Relaxed structures: AgCu3Au3In

Hydrostatic pressure was applied to AgCu3Au3In. The atoms and the lattice relaxed at each pressure.

AgCu3Au3In (P-6m2), relaxed in r2SCAN (VASP):
{"group": "P-6m2", "cell": {"a": 5.737, "c": 4.473}, "sites": [["Ag", "1a", 0, 0, 0], ["Au", "3j", 0.5048, 0.0096, 0], ["Cu", "3k", 0.3367, 0.1683, 0.5], ["In", "1d", "1/3", "2/3", 0.5]]}

AgCu3Au3In (P-6m2), relaxed in PBEsol (VASP):
{"group": "P-6m2", "cell": {"a": 5.673, "c": 4.454}, "sites": [["Ag", "1a", 0, 0, 0], ["Au", "3j", 0.5046, 0.0091, 0], ["Cu", "3k", 0.3351, 0.1676, 0.5], ["In", "1d", "1/3", "2/3", 0.5]]}

AgCu3Au3In (P-6m2), relaxed in optPBE-vdW (VASP):
{"group": "P-6m2", "cell": {"a": 5.83, "c": 4.539}, "sites": [["Ag", "1a", 0, 0, 0], ["Au", "3j", 0.505, 0.01, 0], ["Cu", "3k", 0.3347, 0.1673, 0.5], ["In", "1d", "1/3", "2/3", 0.5]]}

AgCu3Au3In (P-6m2), at 3 GPa, relaxed in r2SCAN (VASP):
{"group": "P-6m2", "cell": {"a": 5.692, "c": 4.447}, "sites": [["Ag", "1a", 0, 0, 0], ["Au", "3j", 0.5047, 0.0093, 0], ["Cu", "3k", 0.3343, 0.1672, 0.5], ["In", "1d", "1/3", "2/3", 0.5]]}

AgCu3Au3In (P-6m2), at 3 GPa, relaxed in PBEsol (VASP):
{"group": "P-6m2", "cell": {"a": 5.634, "c": 4.428}, "sites": [["Ag", "1a", 0, 0, 0], ["Au", "3j", 0.5044, 0.0089, 0], ["Cu", "3k", 0.3335, 0.1667, 0.5], ["In", "1d", "1/3", "2/3", 0.5]]}

AgCu3Au3In (P-6m2), at 3 GPa, relaxed in optPBE-vdW (VASP):
{"group": "P-6m2", "cell": {"a": 5.775, "c": 4.508}, "sites": [["Ag", "1a", 0, 0, 0], ["Au", "3j", 0.5048, 0.0096, 0], ["Cu", "3k", 0.3322, 0.1661, 0.5], ["In", "1d", "1/3", "2/3", 0.5]]}

AgCu3Au3In (P-6m2), at 6 GPa, relaxed in r2SCAN (VASP):
{"group": "P-6m2", "cell": {"a": 5.652, "c": 4.424}, "sites": [["Ag", "1a", 0, 0, 0], ["Au", "3j", 0.5045, 0.0091, 0], ["Cu", "3k", 0.333, 0.1665, 0.5], ["In", "1d", "1/3", "2/3", 0.5]]}

AgCu3Au3In (P-6m2), at 6 GPa, relaxed in PBEsol (VASP):
{"group": "P-6m2", "cell": {"a": 5.598, "c": 4.404}, "sites": [["Ag", "1a", 0, 0, 0], ["Au", "3j", 0.0087, 0.5043, 0], ["Cu", "3k", 0.1662, 0.3323, 0.5], ["In", "1f", "2/3", "1/3", 0.5]]}

AgCu3Au3In (P-6m2), at 6 GPa, relaxed in optPBE-vdW (VASP):
{"group": "P-6m2", "cell": {"a": 5.728, "c": 4.48}, "sites": [["Ag", "1a", 0, 0, 0], ["Au", "3j", 0.5046, 0.0093, 0], ["Cu", "3k", 0.3312, 0.1656, 0.5], ["In", "1d", "1/3", "2/3", 0.5]]}

AgCu3Au3In (P-6m2), at 9 GPa, relaxed in r2SCAN (VASP):
{"group": "P-6m2", "cell": {"a": 5.618, "c": 4.402}, "sites": [["Ag", "1a", 0, 0, 0], ["Au", "3j", 0.0089, 0.5044, 0], ["Cu", "3k", 0.1662, 0.3323, 0.5], ["In", "1f", "2/3", "1/3", 0.5]]}

AgCu3Au3In (P-6m2), at 9 GPa, relaxed in PBEsol (VASP):
{"group": "P-6m2", "cell": {"a": 5.566, "c": 4.382}, "sites": [["Ag", "1a", 0, 0, 0], ["Au", "3j", 0.5042, 0.0085, 0], ["Cu", "3k", 0.3316, 0.1658, 0.5], ["In", "1d", "1/3", "2/3", 0.5]]}

AgCu3Au3In (P-6m2), at 9 GPa, relaxed in optPBE-vdW (VASP):
{"group": "P-6m2", "cell": {"a": 5.687, "c": 4.454}, "sites": [["Ag", "1a", 0, 0, 0], ["Au", "3j", 0.5045, 0.009, 0], ["Cu", "3k", 0.3307, 0.1653, 0.5], ["In", "1d", "1/3", "2/3", 0.5]]}
